Tetragonal In2PSb from first principles

In2PSb was modelled from In2PAs (P-4m2) by replacing As by Sb.

We optimised the atoms and lattice with plane-wave PBEsol in VASP, keeping the symmetry. We then ran the hybrid PBE0 (PySCF) and r2SCAN (GPAW) on the result. For comparison we relaxed it with the machine-learned potential PET-MAD-S 1.6.

Computing times, on virtual CPUs of a shared server
Method | k-points | One run
PBEsol (VASP) | 7×7×5 | not given
r2SCAN (GPAW) | 7×7×5 | 2.4 min on 2 CPUs
PBE0 (PySCF) | 4×4×3 | not given
PET-MAD-S 1.6 | n/a | under 1 s on 1 CPU
One run is the wall time to compute the 4-atom cell from scratch, at fixed geometry with those k-points, plus any analysis of its bands, orbitals and charges, which differs between methods.

The formation energy's elemental references include orthorhombic P.

The crystal is tetragonal (P-4m2). Its primitive cell in extended XYZ format, in Å:
4
Lattice="-3.0962 0 -3.0962 -3.0962 0 3.0962 0 6.2149 0" pbc="T T T"
P 0 3.107 0
Sb -3.096 0 0
In -1.548 4.505 -1.548
In -1.548 1.71 1.548

In has 2 P at 2.60 and 2 Sb at 2.78 Å.

Band gap (eV): PBEsol gives 0.00, PBE0 gives 0.94, r2SCAN gives 0.11
Formation energy (eV/atom): PBEsol gives −0.089, PET-MAD-S 1.6 gives −0.253
Volume per atom (Å³): PBEsol gives 29.79, PET-MAD-S 1.6 gives 30.06
Bulk modulus (GPa): PET-MAD-S 1.6 gives 52

It has no band gap in PBEsol.

At 0 K, PBEsol finds no imaginary vibration at the zone centre.